Relaxed structures: AgCrF5

In AgCrF5, the spins of the Cr atoms were started parallel, alternating in sign from one plane of Cr to the next, or absent. Indices refer to the conventional cell of the ordered crystal (Immm). The atoms, the lattice and the sizes of the moments relaxed in each state.

AgCrF5 (Immm), spins alternating (001) planes, relaxed in PBEsol (VASP):
{"group": "Immm", "cell": {"a": 3.79, "b": 6.543, "c": 8.158}, "sites": [["Ag", "2a", 0, 0, 0], ["Cr", "2c", 0, 0, 0.5], ["F", "2d", 0, 0.5, 0], ["F", "4h", 0, 0.2804, 0.5], ["F", "4i", 0, 0, 0.279]]}

AgCrF5 (started in Immm), spins alternating (110) planes, relaxed in PBEsol (VASP):
{"group": "C2/m", "cell": {"a": 7.563, "b": 8.156, "c": 3.79, "beta": 120.06}, "sites": [["Ag", "2a", 0, 0, 0], ["Cr", "2b", 0, 0.5, 0], ["F", "2d", 0, 0.5, 0.5], ["F", "4g", 0, 0.2786, 0], ["F", "4i", 0.2205, 0, 0.7206]]}

AgCrF5 (Immm), no spin, relaxed in PBEsol (VASP):
{"group": "Immm", "cell": {"a": 3.716, "b": 6.695, "c": 8.156}, "sites": [["Ag", "2a", 0, 0, 0], ["Cr", "2c", 0, 0, 0.5], ["F", "2d", 0, 0.5, 0], ["F", "4h", 0, 0.2733, 0.5], ["F", "4i", 0, 0, 0.2795]]}
